Magnetic moments of Gd5Ir2Zn4 (Pbam)

The starting structure is that of Ce5Pt2In4 (Pbam), with Ce replaced by Gd, In replaced by Zn, and Pt replaced by Ir.

Method
VASP relaxed the atoms and the lattice in PBE+U, with PBE PAW potentials (Zn, Gd, Ir), a 520 eV cutoff, Gaussian smearing of 0.1 eV, U = 6 eV on Gd f and 4×2×7 k-points along the computed cell's own vectors. The spins are collinear and spin–orbit coupling is left out, so no moment has an orbital part. An atom's moment is the part within a sphere round it, so the atoms' moments needn't add up to the cell's. In a test, a search of spin orders like the one below ended with antiparallel spins for three in four known antiferromagnets, and with parallel ones for seven in eight ferromagnets.

Computing times, on virtual CPUs of a shared server
Method | k-points | Work | Runs | Total CPU time
PBE+U (VASP) | 4×2×7 | 1 cell of 22 atoms, relaxed | 4 | 140 h
A total includes any relaxation, mostly from another method's geometry, and further runs for band edges, spin states, other properties or references, whose cells and meshes can differ.

The PBE+U formation energy is against the pure elements, each relaxed by the same method, and has no fitted corrections. In a test on known compounds, such values lay typically 0.05 eV per atom from measured enthalpies, and over 0.18 in one case of ten. It doesn't show whether the crystal is stable against other compounds.

Structure
The crystal is orthorhombic (Pbam). Its 22-atom cell in POSCAR format:
Gd5Ir2Zn4
1.0
7.7622 0 0
0 17.3032 0
0 0 3.7212
Zn Gd Ir
8 10 4
Direct
0.1002 0.6521 0
0.8998 0.3479 0
0.7931 0.0634 0
0.2069 0.9366 0
0.7069 0.5634 0
0.6002 0.8479 0
0.3998 0.1521 0
0.2931 0.4366 0
0.6076 0.4139 0.5
0.2876 0.7899 0.5
0.7124 0.2101 0.5
0.3924 0.5861 0.5
0.1076 0.0861 0.5
0.5 0 0.5
0.8924 0.9139 0.5
0.2124 0.2899 0.5
0 0.5 0.5
0.7876 0.7101 0.5
0.5008 0.6985 0
0.9992 0.1985 0
0.0008 0.8015 0
0.4992 0.3015 0

Spin moments in μB, in the same order of atoms:
PBE+U: 0.00 0.00 0.00 0.00 0.00 0.00 0.00 0.00 6.96 6.92 6.92 6.96 6.96 7.04 6.96 6.92 7.04 6.92 −0.12 −0.12 −0.12 −0.12

Results
Net spin moment of the 22-atom cell: PBE+U gives 73.04 μB
Formation energy: PBE+U gives −0.478 eV/atom
Volume: PBE+U gives 22.72 Å³ per atom

In PBE+U the state given has parallel spins, and no gap or one of under 0.1 eV. Its spins started with sizes of 7 μB on Gd. The crystal was first relaxed from a start with parallel spins, and one other pattern of signs was then tried at that geometry. The first state is the one given. The other had antiparallel spins that don't cancel, with a net moment of 58.61 μB for this cell, and lay within 1 meV per atom of Gd of it, above or below. So small a difference leaves the true order open. The relaxation kept the symmetry of the atoms and their starting spins. Any distortions of under 0.02 Å were then averaged out.